Relaxed structures: ZrPtSi2

One point defect at a time was put into ZrPtSi2: Si vacancy (next to 2 Pt, 4 Si and 4 Zr); Zr vacancy; Pt vacancy. The perfect cell has 32 atoms. Its lattice was held, and the atoms relaxed.

A neutral Si vacancy (next to 2 Pt, 4 Si and 4 Zr) in ZrPtSi2 (Pmc21), 32-atom cell, relaxed in PBEsol (VASP):
31
Lattice="-6.1006 0 -6.1387 6.1006 0 -6.1387 6.1006 -6.9201 0" pbc="T T T"
Si 1.516 -1.214 -10.277
Pt 3.039 -6.438 -9.183
Zr 1.541 -3.844 -9.238
Zr 4.608 -3.807 -9.224
Pt 6.101 -6.432 -9.12
Si 0 -1.836 -8.192
Si 3.035 -1.803 -8.162
Si 1.492 -5.749 -7.208
Si 4.541 -5.7 -7.222
Si 7.66 -5.7 -7.222
Zr 4.597 -3.082 -6.191
Zr 7.604 -3.082 -6.191
Pt 0 -0.459 -6.178
Zr -1.52 -3.086 -6.139
Zr 1.52 -3.086 -6.139
Pt -3.053 -0.499 -6.066
Pt 3.053 -0.499 -6.066
Pt 6.101 -0.491 -6.087
Si 0 -5.13 -5.069
Si 3.045 -5.096 -5.094
Si 6.101 -5.127 -5.097
Si 9.156 -5.096 -5.094
Si -1.441 -1.192 -4.111
Si 1.441 -1.192 -4.111
Si 4.584 -1.214 -4.139
Zr 1.492 -3.807 -3.085
Zr 4.56 -3.844 -3.099
Pt 3.062 -6.438 -3.044
Pt 6.101 -6.42 -2.994
Si 3.065 -1.803 -2.024
Si 4.608 -5.749 -1.07

A neutral Zr vacancy in ZrPtSi2 (Pmc21), 32-atom cell, relaxed in PBEsol (VASP):
31
Lattice="-6.1006 0 -6.1387 6.1006 0 -6.1387 6.1006 -6.9201 0" pbc="T T T"
Si 1.525 -1.323 -10.307
Pt 6.048 -6.576 -9.208
Zr 1.525 -3.871 -9.247
Zr 4.891 -3.819 -9.197
Pt 3.046 -6.344 -9.1
Si 0.005 -1.948 -8.164
Si 3.045 -1.948 -8.164
Si 7.626 -5.633 -7.495
Si 4.595 -5.694 -7.191
Si 1.525 -5.668 -7.089
Zr 7.626 -3.147 -6.328
Zr -1.534 -3.091 -6.157
Zr 4.585 -3.091 -6.157
Pt 0.018 -0.445 -6.181
Pt 3.033 -0.445 -6.181
Zr 1.525 -3.05 -5.955
Pt -3.002 -0.492 -6.024
Pt 6.052 -0.492 -6.024
Si 0.046 -5.13 -5.056
Si 3.004 -5.13 -5.056
Si 6.075 -5.105 -5.084
Si 9.176 -5.105 -5.084
Si 1.525 -0.999 -4.212
Si -1.355 -1.239 -4.132
Si 4.405 -1.239 -4.132
Pt 3.103 -6.576 -3.069
Zr 4.26 -3.819 -3.058
Pt 6.105 -6.344 -2.961
Si 0.163 -1.72 -2.002
Si 2.887 -1.72 -2.002
Si 4.556 -5.694 -1.052

A neutral Pt vacancy in ZrPtSi2 (Pmc21), 32-atom cell, relaxed in PBEsol (VASP):
31
Lattice="-6.1006 0 -6.1387 6.1006 0 -6.1387 6.1006 -6.9201 0" pbc="T T T"
Si 1.426 -1.144 -10.193
Pt 3.051 -6.448 -9.171
Zr 1.511 -3.838 -9.221
Zr 4.549 -3.844 -9.247
Si 3.124 -1.803 -8.164
Si 0 -1.726 -8.221
Si 1.476 -5.719 -7.228
Si 4.504 -5.739 -7.19
Si 7.697 -5.739 -7.19
Zr -1.511 -3.076 -6.237
Zr 1.511 -3.076 -6.237
Pt 0 -0.425 -6.202
Zr 4.573 -3.083 -6.095
Zr 7.628 -3.083 -6.095
Pt -3.128 -0.506 -6.073
Pt 3.128 -0.506 -6.073
Pt 6.101 -0.465 -6.004
Si 0 -5.101 -5.053
Si 3.032 -5.119 -5.104
Si 6.101 -5.12 -5.089
Si 9.169 -5.119 -5.104
Si -1.55 -1.237 -4.182
Si 1.55 -1.237 -4.182
Si 4.674 -1.144 -4.055
Pt 6.101 -6.492 -3.066
Zr 1.552 -3.844 -3.108
Zr 4.59 -3.838 -3.082
Pt 3.05 -6.448 -3.032
Si 0 -1.846 -1.985
Si 2.977 -1.803 -2.025
Si 4.624 -5.719 -1.089
